Relaxed structures: NbVN2

The amount of Ta in NbVN2 was varied, by putting it in place of one Nb atom in cells of 36 and 16 atoms. In each cell the atoms and the lattice relaxed.

NbVN2 (P-6m2), relaxed in r2SCAN (VASP):
{"group": "P-6m2", "cell": {"a": 2.857, "c": 5.519}, "sites": [["N", "2h", "1/3", "2/3", 0.2346], ["Nb", "1f", "2/3", "1/3", 0.5], ["V", "1e", "2/3", "1/3", 0]]}

NbVN2 (P-6m2), relaxed in LDA (GPAW):
{"group": "P-6m2", "cell": {"a": 2.816, "c": 5.436}, "sites": [["N", "2h", "1/3", "2/3", 0.2351], ["Nb", "1f", "2/3", "1/3", 0.5], ["V", "1e", "2/3", "1/3", 0]]}

Ta substituting for Nb in NbVN2 (P-6m2), 11.1% Ta, relaxed in r2SCAN (VASP):
{"group": "R3m", "cell": {"a": 8.571, "c": 16.561}, "sites": [["N", "9b", 0.2209, 0.1105, 0.8104], ["N", "9b", 0.221, 0.1105, 0.6341], ["N", "9b", 0.2221, 0.1111, 0.3004], ["N", "9b", 0.2221, 0.1111, 0.4774], ["N", "9b", 0.2221, 0.1111, 0.967], ["N", "9b", 0.2222, 0.1111, 0.1441], ["Nb", "3a", 0, 0, 0.0556], ["Nb", "3a", 0, 0, 0.3888], ["Nb", "18c", 0.0001, 0.3331, 0.0556], ["Ta", "3a", 0, 0, 0.7222], ["V", "3a", 0, 0, 0.2222], ["V", "3a", 0, 0, 0.5553], ["V", "3a", 0, 0, 0.8891], ["V", "18c", 0.0001, 0.3334, 0.5555]]}

Ta substituting for Nb in NbVN2 (P-6m2), 11.1% Ta, relaxed in PBEsol (VASP):
{"group": "R3m", "cell": {"a": 8.513, "c": 16.455}, "sites": [["N", "9b", 0.2212, 0.1106, 0.8106], ["N", "9b", 0.2213, 0.1106, 0.6339], ["N", "9b", 0.2221, 0.1111, 0.3003], ["N", "9b", 0.2222, 0.1111, 0.4775], ["N", "9b", 0.2222, 0.1111, 0.1441], ["N", "9b", 0.2222, 0.1111, 0.967], ["Nb", "3a", 0, 0, 0.0556], ["Nb", "3a", 0, 0, 0.3888], ["Nb", "18c", 0.0001, 0.3331, 0.0556], ["Ta", "3a", 0, 0, 0.7222], ["V", "3a", 0, 0, 0.2222], ["V", "3a", 0, 0, 0.5553], ["V", "3a", 0, 0, 0.8891], ["V", "18c", 0.0001, 0.3334, 0.5556]]}

Ta substituting for Nb in NbVN2 (P-6m2), 25% Ta, relaxed in r2SCAN (VASP):
{"group": "P-6m2", "cell": {"a": 5.714, "c": 5.521}, "sites": [["N", "2i", "2/3", "1/3", 0.2342], ["N", "6n", 0.1658, 0.3315, 0.2353], ["Nb", "3k", 0.5003, 0.0007, 0.5], ["Ta", "1b", 0, 0, 0.5], ["V", "1a", 0, 0, 0], ["V", "3j", 0.5002, 0.0004, 0]]}

Ta substituting for Nb in NbVN2 (P-6m2), 25% Ta, relaxed in PBEsol (VASP):
{"group": "P-6m2", "cell": {"a": 5.676, "c": 5.487}, "sites": [["N", "2g", 0, 0, 0.2341], ["N", "6n", 0.0014, 0.5007, 0.2348], ["Nb", "3k", 0.3327, 0.1664, 0.5], ["Ta", "1d", "1/3", "2/3", 0.5], ["V", "1c", "1/3", "2/3", 0], ["V", "3j", 0.3332, 0.1666, 0]]}

Ta substituting for Nb in NbVN2 (P-6m2), 25% Ta, relaxed in LDA (GPAW):
{"group": "P-6m2", "cell": {"a": 5.634, "c": 5.44}, "sites": [["N", "2g", 0, 0, 0.2348], ["N", "6n", 0.0013, 0.5006, 0.2355], ["Nb", "3k", 0.3328, 0.1664, 0.5], ["Ta", "1d", "1/3", "2/3", 0.5], ["V", "1c", "1/3", "2/3", 0], ["V", "3j", 0.3331, 0.1666, 0]]}
